Relaxed structures: TaTe4I

The amount of P in TaTe4I was varied, by putting it in place of one Te atom (site 3 of 4) in cells of 24 and 12 atoms. In each cell the atoms and the lattice relaxed.

TaTe4I (P-1), relaxed in r2SCAN+D3(BJ):
{"group": "P-1", "cell": {"a": 6.722, "b": 7.936, "c": 8.536, "alpha": 112.43, "beta": 102.53, "gamma": 100.96}, "sites": [["I", "2i", 0.2492, 0.4021, 0.0733], ["Ta", "2i", 0.2495, 0.0012, 0.4989], ["Te", "2i", 0.0322, 0.8786, 0.7087], ["Te", "2i", 0.1189, 0.3278, 0.6689], ["Te", "2i", 0.3834, 0.8558, 0.1908], ["Te", "2i", 0.4628, 0.7505, 0.5781]]}

TaTe4I (P-1), relaxed in r2SCAN+rVV10:
{"group": "P-1", "cell": {"a": 6.72, "b": 7.942, "c": 8.552, "alpha": 112.58, "beta": 102.5, "gamma": 100.99}, "sites": [["I", "2i", 0.2491, 0.4015, 0.0734], ["Ta", "2i", 0.2495, 0.0013, 0.499], ["Te", "2i", 0.0321, 0.8789, 0.7084], ["Te", "2i", 0.1194, 0.3282, 0.6696], ["Te", "2i", 0.3834, 0.856, 0.1909], ["Te", "2i", 0.462, 0.7497, 0.5765]]}

TaTe4I (P-1), relaxed in HSE06+D3(BJ):
{"group": "P-1", "cell": {"a": 6.573, "b": 7.639, "c": 8.114, "alpha": 111.63, "beta": 102.53, "gamma": 101.19}, "sites": [["I", "2i", 0.2501, 0.4028, 0.0763], ["Ta", "2i", 0.2495, 0.002, 0.4982], ["Te", "2i", 0.0367, 0.881, 0.7243], ["Te", "2i", 0.1191, 0.3375, 0.6671], ["Te", "2i", 0.383, 0.8558, 0.1783], ["Te", "2i", 0.4594, 0.7414, 0.582]]}

P substituting for Te (site 3 of 4) in TaTe4I (P-1), 6.25% P, relaxed in r2SCAN+D3(BJ):
24
Lattice="-3.4342 4.7591 7.0273 -5.0992 -8.3227 -0.5788 5.0675 -3.8214 6.5569" pbc="T T T"
Te -0.839 -0.328 1.529
Te -2.499 -8.054 1.922
Te -0.868 -3.897 2.184
Ta -2.56 -1.842 3.206
Ta 0.841 -1.86 3.253
Te -4.329 -3.99 3.872
Te -0.854 0.203 4.278
Te -0.879 -3.398 4.95
Te -4.285 -1.563 5.43
I -2.56 -6.878 5.538
Te 2.499 -1.647 5.559
I -4.223 1.493 6.065
I 0.774 -8.94 6.884
Te -5.958 -5.705 7.463
I -0.92 -0.48 7.459
P 0.808 -5.766 7.923
Te -2.593 -3.992 8.061
Te -2.631 -7.572 8.683
Te 0.86 -3.458 8.864
Ta -0.912 -5.543 9.728
Ta -4.303 -5.514 9.769
Te -2.581 -3.493 10.867
Te -0.965 0.682 11.131
Te -2.612 -7.079 11.448

P substituting for Te (site 3 of 4) in TaTe4I (P-1), 6.25% P, relaxed in rVV10:
24
Lattice="-3.4703 4.7696 7.1556 -5.1458 -8.2842 -0.6244 5.1376 -3.7895 6.6574" pbc="T T T"
Te -0.843 -0.283 1.548
Te -2.503 -7.94 1.964
Te -0.865 -3.907 2.193
Ta -2.585 -1.833 3.248
Ta 0.86 -1.837 3.302
Te -4.381 -4.03 3.858
Te -0.863 0.246 4.36
Te -0.876 -3.408 5.027
Te -4.33 -1.582 5.513
I -2.579 -6.798 5.603
Te 2.53 -1.663 5.658
I -4.255 1.536 6.169
I 0.794 -8.875 6.979
Te -6.001 -5.606 7.554
I -0.924 -0.472 7.585
P 0.839 -5.683 8.023
Te -2.602 -3.904 8.168
Te -2.646 -7.537 8.783
Te 0.902 -3.347 9.038
Ta -4.334 -5.452 9.908
Ta -0.899 -5.482 9.86
Te -2.586 -3.398 11.031
Te -0.973 0.652 11.279
Te -2.622 -7.044 11.612

P substituting for Te (site 3 of 4) in TaTe4I (P-1), 12.5% P, relaxed in r2SCAN+D3(BJ):
12
Lattice="6.8009 -0.1097 0.0481 -1.6806 8.3006 0.5651 -1.7516 -3.5915 6.5037" pbc="T T T"
I 0.824 3.193 0.901
Te 5.939 -0.37 1.591
P 0.864 6.328 1.993
Te 2.583 0.32 2.409
Te 4.229 4.362 2.751
Ta 0.818 -1.798 3.218
Ta 2.554 6.4 3.837
Te -0.867 0.24 4.344
Te 0.779 4.236 4.526
Te 2.5 -1.637 5.49
Te -2.559 4.916 5.483
I 2.548 1.405 6.157

P substituting for Te (site 3 of 4) in TaTe4I (P-1), 12.5% P, relaxed in rVV10:
12
Lattice="6.8833 -0.1115 0.0572 -1.7033 8.2635 0.6112 -1.7629 -3.5431 6.5967" pbc="T T T"
I 0.827 3.202 0.942
Te 6.016 -0.326 1.613
P 0.88 6.331 2.057
Te 2.627 0.397 2.485
Te 4.285 4.317 2.826
Ta 0.837 -1.771 3.261
Ta 2.584 6.379 3.937
Te -0.875 0.297 4.412
Te 0.787 4.16 4.578
Te 2.531 -1.652 5.583
Te -2.581 4.881 5.611
I 2.582 1.44 6.285

P substituting for Te (site 3 of 4) in TaTe4I (P-1), 12.5% P, relaxed in r2SCAN+rVV10:
12
Lattice="6.7986 -0.1106 0.0467 -1.6808 8.3216 0.5546 -1.752 -3.6088 6.5041" pbc="T T T"
I 0.822 3.192 0.9
Te 5.935 -0.385 1.585
P 0.861 6.337 1.978
Te 2.581 0.311 2.409
Te 4.226 4.371 2.741
Ta 0.817 -1.807 3.218
Ta 2.552 6.412 3.826
Te -0.867 0.234 4.342
Te 0.778 4.248 4.518
Te 2.499 -1.641 5.491
Te -2.559 4.933 5.478
I 2.548 1.408 6.146

P substituting for Te (site 3 of 4) in TaTe4I (P-1), 12.5% P, relaxed in HSE06+D3(BJ):
12
Lattice="6.6437 -0.107 0.0558 -1.6445 7.9036 0.6055 -1.6998 -3.3687 6.2624" pbc="T T T"
I 0.792 3.101 0.906
Te 5.804 -0.285 1.475
P 0.85 6.065 1.881
Te 2.547 0.422 2.343
Te 4.14 4.069 2.709
Ta 0.808 -1.681 3.09
Ta 2.491 6.098 3.767
Te -0.85 0.345 4.197
Te 0.748 3.95 4.42
Te 2.439 -1.559 5.367
Te -2.477 4.648 5.411
I 2.505 1.394 5.975
